Tetragonal Sr2HfSi2O8 from first principles

Sr2HfSi2O8 was built from Sr2TiSi2O8 (P4bm) by replacing Ti by Hf.

The geometry is from PBE (GPAW, 800 eV cutoff) under symmetry constraints. Single-point runs followed with the hybrid HSEsol (VASP) and r2SCAN (VASP). Values from the machine-learned potential SevenNet-l3i5 follow a separate relaxation.

Computing times, on virtual CPUs of a shared server
Method | k-points | One run
PBE (GPAW) | 3×3×4 | 4.2 min on 8 CPUs
r2SCAN (VASP) | 3×3×4 | not given
HSEsol (VASP) | 2×2×2 | not given
SevenNet-l3i5 | n/a | 2 s on 1 CPU
One run is the wall time to compute the 26-atom cell from scratch, at fixed geometry with those k-points, plus any analysis of its bands, orbitals and charges, which differs between methods.

A machine-learned potential finds that this structure, once disturbed, distorts and gains at least 12 meV per atom.

{"space_group": "P4bm (No. 100)", "abc_angstrom": [8.715, 8.715, 5.08], "angles": [90, 90, 90], "sites": [["O", "2b", 0, 0.5, 0.6594], ["O", "4c", 0.1276, 0.3724, 0.2165], ["O", "8d", 0.0782, 0.2125, 0.6797], ["O", "2a", 0, 0, 0.1853], ["Si", "4c", 0.1264, 0.3736, 0.5335], ["Hf", "2a", 0, 0, 0.5566], ["Sr", "4c", 0.3231, 0.1769, 0.9979]]}

Sr has 8 O at 2.65 to 2.91 Å; Hf has 5 O at 1.89 to 2.07 Å; Si has 4 O at 1.61 to 1.68 Å.

At 0 K, SevenNet-l3i5 finds it unstable, with imaginary vibration at the zone centre (down to 50i cm⁻¹).

Property | Method and value
Band gap (eV) | PBE gives 3.86, HSEsol gives 5.18, r2SCAN gives 4.30
Formation energy (eV/atom) | PBE gives −2.977, SevenNet-l3i5 gives −3.056
Volume per atom (Å³) | PBE gives 14.84, SevenNet-l3i5 gives 14.68
Harmonic-mean electron mass (m_e) | PBE gives 0.474, r2SCAN gives 0.492

In PBE the gap is nearly direct; the valence edge is mainly O p.